Eu2Co12Ni5 (R-3m)

The starting structure is that of Ce2Fe12Co5 (R-3m), with Ce replaced by Eu, Fe replaced by Co, and Co replaced by Ni.

Method
VASP relaxed the atoms and the lattice in PBE+U, with PBE PAW potentials (Co, Ni_pv, Eu), a 520 eV cutoff, Gaussian smearing of 0.1 eV, U = 6 eV on Eu f and 4×4×4 k-points along the computed cell's own vectors. The spins are collinear and spin–orbit coupling is left out, so no moment has an orbital part. An atom's moment is the part within a sphere round it, so the atoms' moments needn't add up to the cell's. In a test, such moments on V to Ni lay typically 0.2 to 0.4 μB from measured ordered moments.

Computing times, on virtual CPUs of a shared Intel Xeon server
Method | k-points | Work | Runs | Total CPU time
PBE+U (VASP) | 4×4×4 | 1 cell of 19 atoms, relaxed | 3 | 12 h
A total includes any relaxation, mostly from another method's geometry, and further runs for band edges, spin states, other properties or references, whose cells and meshes can differ.

The PBE+U formation energy is against the pure elements, each relaxed by the same method, and has no fitted corrections. In a test on known compounds, such values lay typically 0.05 eV per atom from measured enthalpies, and over 0.18 in one case of ten.

Structure
The crystal is trigonal, R-3m (No. 166, hexagonal axes), with a = 8.387 Å, c = 12.153 Å. These and the sites are of the conventional cell, and the computed one has 19 atoms.

Element | Site | Position | Spin moment in PBE+U (μB)
Co | 18f | 0, 0.2838, 0 | 1.64
Co | 18h | 0.5005, 0.0010, 0.1549 | 1.62
Ni | 9d | 0, 1/2, 1/2 | 0.62
Ni | 6c | 0, 0, 0.0988 | 0.65
Eu | 6c | 0, 0, 0.3412 | −6.71

Results
Net spin moment of the 19-atom cell: PBE+U gives 7.60 μB
Formation energy: PBE+U gives 0.057 eV/atom
Volume: PBE+U gives 12.99 Å³ per atom

In PBE+U the state given has antiparallel spins that don't cancel, and no gap or one of under 0.1 eV. Its spins started with sizes of 2.5 μB on Co, 1.5 μB on Ni and 7 μB on Eu. The crystal was relaxed from a start with the spin of Eu opposed to those of the 3d metals. No other order was tried, so the true one is left open. The relaxation kept the symmetry of the atoms and their starting spins. Any distortions of under 0.02 Å were then averaged out.

As the formation energy is positive, the crystal is unstable against its elements in this method.